Relaxed structures: IrAlO4

One point defect at a time was put into IrAlO4: Ir vacancy; N interstitial. The perfect cell has 48 atoms. Its lattice was held, and the atoms relaxed.

A neutral Ir vacancy in IrAlO4 (I41md), 48-atom cell, relaxed in r2SCAN:
{"group": "Fmm2", "cell": {"a": 12.511, "b": 12.511, "c": 11.931}, "sites": [["Al", "4a", 0, 0, 0.3707], ["Al", "4a", 0, 0, 0.8873], ["Al", "8b", 0.25, 0.25, 0.1248], ["Al", "8c", 0, 0.2472, 0.2489], ["Al", "8d", 0.2494, 0, 0.9992], ["Ir", "4a", 0, 0, 0.6188], ["Ir", "8b", 0.25, 0.25, 0.3674], ["Ir", "8c", 0, 0.2486, 0.9959], ["Ir", "8d", 0.2455, 0, 0.2416], ["O", "8c", 0, 0.1507, 0.3675], ["O", "8c", 0, 0.151, 0.6238], ["O", "8c", 0, 0.1522, 0.8688], ["O", "8c", 0, 0.1578, 0.119], ["O", "8d", 0.0992, 0, 0.4913], ["O", "8d", 0.0997, 0, 0.7476], ["O", "8d", 0.1025, 0, 0.2514], ["O", "8d", 0.1106, 0, 0.9781], ["O", "16e", 0.1505, 0.2491, 0.7405], ["O", "16e", 0.1535, 0.2493, 0.9977], ["O", "16e", 0.2482, 0.0982, 0.3709], ["O", "16e", 0.2494, 0.0989, 0.6168]]}

A neutral Ir vacancy in IrAlO4 (I41md), 48-atom cell, relaxed in PBEsol:
{"group": "Fmm2", "cell": {"a": 12.505, "b": 12.505, "c": 11.937}, "sites": [["Al", "4a", 0, 0, 0.3704], ["Al", "4a", 0, 0, 0.8866], ["Al", "8b", 0.25, 0.25, 0.125], ["Al", "8c", 0, 0.2467, 0.2486], ["Al", "8d", 0.2496, 0, 0.9996], ["Ir", "4a", 0, 0, 0.6188], ["Ir", "8b", 0.25, 0.25, 0.3676], ["Ir", "8c", 0, 0.2487, 0.9954], ["Ir", "8d", 0.2457, 0, 0.242], ["O", "8c", 0, 0.1505, 0.3681], ["O", "8c", 0, 0.1513, 0.6233], ["O", "8c", 0, 0.1525, 0.8692], ["O", "8c", 0, 0.1573, 0.1182], ["O", "8d", 0.099, 0, 0.4917], ["O", "8d", 0.0992, 0, 0.7472], ["O", "8d", 0.1021, 0, 0.2511], ["O", "8d", 0.1104, 0, 0.9782], ["O", "16e", 0.1506, 0.249, 0.7411], ["O", "16e", 0.1536, 0.2492, 0.9973], ["O", "16e", 0.2485, 0.0981, 0.3706], ["O", "16e", 0.2494, 0.0989, 0.6174]]}

A neutral N interstitial in IrAlO4 (I41md), 48-atom cell, relaxed in r2SCAN:
49
Lattice="6.2554 0 5.9655 6.2554 0 -5.9655 0 6.2554 -5.9655" pbc="T T T"
Ir 6.246 6.218 -10.488
O 6.265 4.988 -8.962
O 1.881 6.231 -7.552
O 8.136 6.243 -7.567
O 5.008 3.104 -7.534
O 7.477 3.106 -7.461
O 4.344 6.193 -7.539
Al 6.236 6.208 -7.422
O 6.253 1.255 -6.053
Al 6.083 3.13 -6.078
O 6.201 4.975 -6.077
O 3.115 4.315 -5.988
O 9.483 4.368 -6.003
Ir 3.121 6.223 -6.028
O 7.714 3.388 -4.946
O 5.009 3.104 -4.569
Al 3.142 3.108 -4.456
Al 9.647 3.165 -4.524
O 1.908 6.185 -4.471
O 4.342 6.224 -4.477
Ir 6.251 6.214 -4.537
O 8.167 6.231 -4.503
O 10.594 6.249 -4.492
N 7.469 2.441 -4.15
O 3.131 1.858 -3.067
O 9.391 1.904 -3.135
O 3.148 4.344 -3.07
O 9.381 4.347 -3.132
Ir 6.18 3.03 -2.978
O 6.262 4.988 -2.99
Al 3.126 6.219 -2.978
Al 9.373 6.229 -2.974
O 6.107 1.105 -2.905
O 10.635 0.032 -1.611
Ir 3.127 3.102 -1.551
Ir 9.352 3.117 -1.586
O 7.439 3.083 -1.472
Al 6.262 6.238 -1.477
O 4.989 3.172 -1.404
Ir 9.394 0.012 -0.087
O 6.256 1.21 -0.085
O 6.27 5.005 -0.09
O 3.166 1.888 0.004
O 9.379 1.91 -0.028
Al 6.316 3.103 0.021
O 5.125 3.101 1.371
O 7.551 3.1 1.402
Ir 6.311 3.09 2.907
O 6.289 1.181 2.966

A neutral N interstitial in IrAlO4 (I41md), 48-atom cell, relaxed in PBEsol:
49
Lattice="6.2523 0 5.9687 6.2523 0 -5.9687 0 6.2523 -5.9687" pbc="T T T"
Ir 6.245 6.22 -10.493
O 6.264 4.99 -8.971
O 8.133 6.241 -7.566
O 5.006 3.103 -7.544
O 7.472 3.102 -7.47
O 1.883 6.228 -7.55
O 4.343 6.188 -7.539
Al 6.234 6.204 -7.423
O 6.248 1.25 -6.052
Al 6.081 3.125 -6.077
O 6.201 4.973 -6.071
O 3.115 4.31 -5.996
O 9.474 4.367 -6.012
Ir 3.121 6.219 -6.031
O 7.713 3.37 -4.957
O 5.009 3.101 -4.562
Al 3.14 3.106 -4.457
Al 9.638 3.166 -4.53
O 1.91 6.181 -4.48
O 4.339 6.222 -4.483
Ir 6.25 6.211 -4.539
O 8.166 6.229 -4.511
O 10.587 6.247 -4.5
N 7.469 2.424 -4.147
O 3.131 1.859 -3.063
O 9.374 1.908 -3.135
O 3.145 4.342 -3.066
O 9.372 4.344 -3.13
Ir 6.178 3.029 -2.979
O 6.26 4.986 -2.996
Al 3.123 6.217 -2.98
Al 9.369 6.227 -2.976
O 6.098 1.104 -2.91
O 10.627 0.037 -1.61
Ir 3.126 3.102 -1.551
Ir 9.347 3.116 -1.588
O 7.436 3.085 -1.477
Al 6.258 6.234 -1.478
O 4.99 3.178 -1.408
Ir 9.389 0.014 -0.087
O 6.254 1.209 -0.081
O 6.267 5.006 -0.084
O 3.167 1.886 -0.004
O 9.375 1.913 -0.033
Al 6.314 3.103 0.021
O 5.124 3.099 1.377
O 7.546 3.099 1.408
Ir 6.307 3.089 2.909
O 6.287 1.179 2.963
